Trigonal Sr4Li4Al3Sn from first principles

This crystal was built from SrGaSn (P63/mmc) by replacing Ga by Li, then replacing 75% of the Sn by Al in an ordered pattern.

Structure relaxed by PBEsol in the program VASP. Also run on that structure: LAK (VASP). Relaxed separately: the machine-learned potential SevenNet-l3i5.

Computing times, on virtual CPUs of a shared server
Method | k-points | One run
PBEsol (VASP) | 7×7×2 | 2.9 min on 2 CPUs
LAK (VASP) | 7×7×2 | 19 min on 1 CPU
SevenNet-l3i5 | n/a | under 1 s on 1 CPU
One run is the wall time to compute the 12-atom cell from scratch, at fixed geometry with those k-points, plus any analysis of its bands, orbitals and charges, which differs between methods.

A machine-learned potential finds that this structure, once disturbed, distorts and gains at least 27 meV per atom. The density of states is a broadened average over interpolated bands, and can be 20% or more from the value at the Fermi level itself.

The crystal is trigonal (P3m1). Its primitive cell in POSCAR format:
Sr4Li4Al3Sn
1.0
-2.5294 4.381 0
-2.5294 -4.381 0
0 0 14.9224
Li Sr Sn Al
4 4 1 3
Direct
0.6667 0.3333 0.8749
0.3333 0.6667 0.3621
0.6667 0.3333 0.6319
0.3333 0.6667 0.1408
0 0 0.0018
0 0 0.2489
0 0 0.4994
0 0 0.7491
0.3333 0.6667 0.6435
0.6667 0.3333 0.1541
0.6667 0.3333 0.3418
0.3333 0.6667 0.8516

At 0 K, SevenNet-l3i5 finds it unstable, with imaginary vibration in a supercell of 48 atoms (down to 68i cm⁻¹).

Property | PBEsol | SevenNet-l3i5 | LAK
Formation energy (eV/atom) | −0.184 | −0.183 | n/a
Volume per atom (Å³) | 27.56 | 28.33 | n/a
Bulk modulus (GPa) | n/a | 23 | n/a
Density of states within 0.4 eV of E_F (states/eV per atom) | 0.59 | n/a | 0.52

It has no band gap in PBEsol, and the states at the Fermi level are mainly Al p and Sr d.